Monoclinic Ti4GaCuZn6 from first principles

This crystal was derived from Hf2GaAl3 (R-3m) by replacing Hf by Ti, then replacing Al by Zn, then making a 1 + 1 superlattice of Ga and Cu (11-20) planes ({110} on the underlying cubic axes).

Method
r2SCAN: meta-GGA DFT (our DFT code), gave the structure
HSE06: hybrid DFT (our DFT code), relaxed for itself
PBEsol: plane-wave DFT (our DFT code), relaxed for itself

Computing times, on virtual CPUs of a shared AMD EPYC server
Method | k-points | One run
r2SCAN (our DFT code) | 6×6×4 | 1.7 min on 2 CPUs
r2SCAN (GPAW) | 6×6×4 | not given
PBEsol (our DFT code) | 6×6×4 | 1.8 min on 1 CPU
r2SCAN (our DFT code, second run) | 6×6×4 | 98 s on 1 CPU
HSE06 (our DFT code) | 6×6×4 | 1.7 min on 8 CPUs
PBEsol+DMFT (w2dynamics) | 8×8×6 | not given
One run is the wall time to compute the 12-atom cell from scratch, at fixed geometry with those k-points, plus any analysis of its bands, orbitals and charges, which differs between methods. DMFT's k-points and times are for primitive cells, which can have fewer atoms, and one run covers its bands and all the iterations of its loop.

r2SCAN tends to overstate a metal's moments. HSE06 tends to make a metal's bands too wide and its moments too large, so a GGA is often nearer to measurement. The density of states is a broadened average over interpolated bands, and can be 20% or more from the value at the Fermi level itself. The spins were started parallel, and another order may lie lower.

Structure
Monoclinic, P2/m (No. 10), with a = 4.999 Å, b = 4.986 Å, c = 7.058 Å, β = 90.4°
Zn 4o (0.242, 0.248, 0.755), 1d (1/2, 0, 0), 1f (0, 1/2, 1/2)
Cu 1a (0, 0, 0)
Ga 1h (1/2, 1/2, 1/2)
Ti 2m (0.252, 0, 0.374), 2n (0.249, 1/2, 0.126)

Properties
Property | Method and value
Formation energy (eV/atom) | r2SCAN gives −0.302, HSE06 gives −0.259, PBEsol gives −0.238
Spin moment per atom (μB) | r2SCAN gives 0.46, HSE06 gives 0.50, PBEsol gives 0.34
Volume per atom (Å³) | r2SCAN gives 14.66, HSE06 gives 15.00, PBEsol gives 14.34
Density of states within 0.4 eV of E_F (states/eV per atom) | r2SCAN gives 0.44, HSE06 gives 0.34, PBEsol gives 0.76

It has no band gap in r2SCAN, and the states at the Fermi level are mainly Ti d. It has none in HSE06 either. OFR2 in the program VASP has no result, as it failed a test of convergence. Dynamical mean-field theory (PBEsol+DMFT in w2dynamics; U = 3.7 eV and J = 0.57 eV on Ti d) describes the paramagnet at 600 K. Such results depend on U and J. The paramagnet is a metal whose quasiparticles are damped, so its mass enhancement is rough. It has a mass enhancement of 1.6 and unscreened d moments of up to 0.7 μB.

Stability
At 0 K, the machine-learned potential PET-OMat-S finds no imaginary vibration in a supercell of 48 atoms.